Relaxed structures: CeAu2In

In CeAu2In, every In atom was replaced by Mg, Al or Cd. Each began in the structure of CeAu2In, and the atoms and the lattice relaxed within its symmetry.

CeAu2Mg (Fm-3m), spin-polarized, relaxed in PBEsol (GPAW):
{"group": "Fm-3m", "cell": {"a": 6.975}, "sites": [["Au", "8c", 0.25, 0.25, 0.25], ["Ce", "4a", 0, 0, 0], ["Mg", "4b", 0, 0, 0.5]]}

CeAu2Al (Fm-3m), spin-polarized, unstable to distortion according to a learned potential, relaxed in r2SCAN (our DFT code) (doubtful):
{"group": "Fm-3m", "cell": {"a": 6.967}, "sites": [["Al", "4b", 0, 0, 0.5], ["Au", "8c", 0.25, 0.25, 0.25], ["Ce", "4a", 0, 0, 0]]}

CeAu2Cd (Fm-3m), spin-polarized, relaxed in PBEsol (GPAW):
{"group": "Fm-3m", "cell": {"a": 6.976}, "sites": [["Au", "8c", 0.25, 0.25, 0.25], ["Cd", "4b", 0, 0, 0.5], ["Ce", "4a", 0, 0, 0]]}

CeAu2Cd (Fm-3m), spin-polarized, relaxed in r2SCAN (our DFT code) (doubtful):
{"group": "Fm-3m", "cell": {"a": 7.112}, "sites": [["Au", "8c", 0.25, 0.25, 0.25], ["Cd", "4b", 0, 0, 0.5], ["Ce", "4a", 0, 0, 0]]}

CeAu2Al (Fm-3m), held on the lattice of CeAu2In, spin-polarized, relaxed in PBEsol (GPAW):
{"group": "Fm-3m", "cell": {"a": 7.0}, "sites": [["Al", "4b", 0, 0, 0.5], ["Au", "8c", 0.25, 0.25, 0.25], ["Ce", "4a", 0, 0, 0]]}

CeAu2Al (Fm-3m), held on the lattice of CeAu2In, spin-polarized, relaxed in r2SCAN (our DFT code):
{"group": "Fm-3m", "cell": {"a": 7.12}, "sites": [["Al", "4b", 0, 0, 0.5], ["Au", "8c", 0.25, 0.25, 0.25], ["Ce", "4a", 0, 0, 0]]}
